Crystal record: BaPbSc4O8 (F-43m)

BaPbSc4O8 was built from SrSc2O4 (Fd-3m) by replacing 50% of the Sr by Ba in an ordered pattern, then replacing Sr by Pb.

How was it computed?
We optimised the atoms and lattice with plane-wave HSE06 in VASP, keeping the symmetry. We then ran G0W0@r2SCAN (VASP) on the result. For comparison we relaxed it with r2SCAN (VASP).

Computing times, on virtual CPUs of a shared AMD EPYC server
Method | k-points | One run
HSE06 (VASP) | 3×3×3 | 13 min on 16 CPUs
r2SCAN (VASP) | 5×5×5 | 4.5 min on 2 CPUs
SCAN (VASP) | 5×5×5 | 8.8 min on 1 CPU
OFR2 (VASP) | 5×5×5 | 2.8 min on 2 CPUs
B3LYP (VASP) | 3×3×3 | 7.4 min on 16 CPUs
G0W0@r2SCAN (VASP) | 2×2×2 | 6.4 min on 12 CPUs
evGW0@r2SCAN (VASP) | 2×2×2 | 15 min on 16 CPUs
G0W0+BSE (VASP) | 4×4×4 | 14 min on 16 CPUs
One run is the wall time to compute the 14-atom cell from scratch, at fixed geometry with those k-points, plus any analysis of its bands, orbitals and charges, which differs between methods. Semilocal runs correct the energies, forces and stresses of HSE06 (VASP) for a coarse k-mesh, and a single run's time leaves them out. The time of a method with +BSE in its name includes its semilocal bands and screening, but not the run whose gap it borrows.

The G0W0@r2SCAN gap is rough, as its basis and k-mesh aren't fully converged. Spin-orbit coupling is left out of the properties listed below, though the crystal holds Pb. The HSE06 k-mesh is coarse, which can put its gap about 0.05 eV off.

Where are the atoms?
data_BaPbSc4O8
_symmetry_space_group_name_H-M 'F-43m'
_symmetry_Int_Tables_number 216
_cell_length_a 9.372
_cell_length_b 9.372
_cell_length_c 9.372
_cell_angle_alpha 90
_cell_angle_beta 90
_cell_angle_gamma 90
loop_
_atom_site_label
_atom_site_fract_x
_atom_site_fract_y
_atom_site_fract_z
O1 0.1012 0.1012 0.1012
O2 0.1455 0.1455 0.6455
Sc1 0.1237 0.1237 0.8763
Ba1 0.25 0.25 0.25
Pb1 0 0 0.5

What does the calculation predict?
Method | Band gap (eV) | Formation energy (eV/atom) | Volume per atom (Å³) | Harmonic-mean electron mass (m_e)
HSE06 | 3.66 | −3.165 | 14.70 | n/a
G0W0@r2SCAN | 4.14 | n/a | n/a | n/a
r2SCAN | 2.72 | −3.291 | 14.78 | 1.035

In HSE06 the gap is indirect; the conduction edge is mainly Sc d. The self-consistent evGW0@r2SCAN in the program VASP gives a band gap of 4.32 eV. Excitons were added by the Bethe-Salpeter equation (G0W0+BSE, in VASP), on r2SCAN bands moved rigidly to the gap of G0W0@r2SCAN. The equation's k-mesh and limited bands can put its refractive index 5% off, or 10% near the absorption edge. Too narrow a borrowed gap puts the excitons too low by as much, and an index too high. In G0W0+BSE, the mean refractive index at 589 nm is 2.14.

What is known of its stability?
At 0 K, the machine-learned potential SevenNet-0 finds no imaginary vibration at the zone centre.